Relaxed structures: TaWMoAsP2

In TaWMoAsP2, every Mo atom was replaced by Cr, Nb or Re. Each began in the structure of TaWMoAsP2, and the atoms and the lattice relaxed within its symmetry.

TaWCrAsP2 (Cm), held on the lattice of TaWMoAsP2, relaxed in LDA (GPAW):
{"group": "Cm", "cell": {"a": 6.493, "b": 6.489, "c": 8.646, "beta": 100.8}, "sites": [["As", "2a", 0.1365, 0, 0.5336], ["As", "2a", 0.4735, 0, 0.8935], ["Cr", "4b", 0.0804, 0.2585, 0.3214], ["P", "2a", 0.132, 0.5, 0.5399], ["P", "2a", 0.3058, 0, 0.2327], ["P", "2a", 0.3109, 0.5, 0.2329], ["P", "2a", 0.4747, 0.5, 0.8986], ["Ta", "4b", 0.4153, 0.2555, 0.6634], ["W", "4b", 0.2542, 0.25, 0.0164]]}
